Monoclinic V2RuFe3P12 from first principles

The starting structure is that of CrFe2As6 (P2/m), with Cr replaced by V, the Fe on one of its sites replaced by Ru, and As replaced by P.

Method
VASP relaxed the atoms and the lattice in PBE, with PBE PAW potentials (P, V_pv, Fe_pv, Ru_pv), a 520 eV cutoff, Gaussian smearing of 0.1 eV and 5×10×2 k-points along the computed cell's own vectors. The spins are collinear and spin–orbit coupling is left out, so no moment has an orbital part. An atom's moment is the part within a sphere round it, so the atoms' moments needn't add up to the cell's. In a test, such moments on V to Ni lay typically 0.2 to 0.4 μB from measured ordered moments. In a test, a search of spin orders like the one below ended with antiparallel spins for three in four known antiferromagnets, and with parallel ones for seven in eight ferromagnets.

Computing times, on virtual CPUs of a shared Intel Xeon server
Method | k-points | Work | Runs | Total CPU time
PBE (VASP) | 5×10×2 | 1 cell of 18 atoms, relaxed | 4 | 2.4 h
A total includes any relaxation, mostly from another method's geometry, and further runs for band edges, spin states, other properties or references, whose cells and meshes can differ.

The PBE formation energy is against the pure elements, each relaxed by the same method, and has no fitted corrections. In a test on known compounds, such values lay typically 0.05 eV per atom from measured enthalpies, and over 0.18 in one case of ten. It doesn't show whether the crystal is stable against other compounds.

Structure
The crystal is monoclinic (P2/m). Its 18-atom cell in POSCAR format:
V2RuFe3P12
1.0
5.1409 0 -0.0056
0 2.7394 0
-0.0334 0 17.6676
P V Fe Ru
12 2 3 1
Direct
0.6725 0.5 0.8014
0.6573 0.5 0.4575
0.6746 0.5 0.1177
0.3427 0.5 0.5425
0.3275 0.5 0.1986
0.3254 0.5 0.8823
0.1493 0 0.7211
0.1534 0 0.3724
0.1731 0 0.0411
0.8466 0 0.6276
0.8507 0 0.2789
0.8269 0 0.9589
0.4973 0.5 0.6733
0.5027 0.5 0.3267
0.5 0.5 0
0.9936 0 0.842
0.0064 0 0.158
0 0 0.5

Spin moments in μB, in the same order of atoms:
PBE: −0.01 0.00 0.01 0.00 −0.01 0.01 0.00 0.00 0.00 0.00 0.00 0.00 0.71 0.71 0.04 −0.01 −0.01 0.00

Results
Net spin moment of the 18-atom cell: PBE gives 1.81 μB
Formation energy: PBE gives −0.446 eV/atom
Volume: PBE gives 13.82 Å³ per atom

In PBE the state given has parallel spins, and no gap or one of under 0.1 eV. Its spins started with sizes of 2.5 μB on V and 3 μB on Fe. The crystal was first relaxed from a start with parallel spins, and one other pattern of signs was then tried at that geometry. The first state is the one given. The other had antiparallel spins that cancel, and lay 3 meV per atom of V above it. So small a difference leaves the true order open. The relaxation kept the symmetry of the atoms and their starting spins. Any distortions of under 0.02 Å were then averaged out.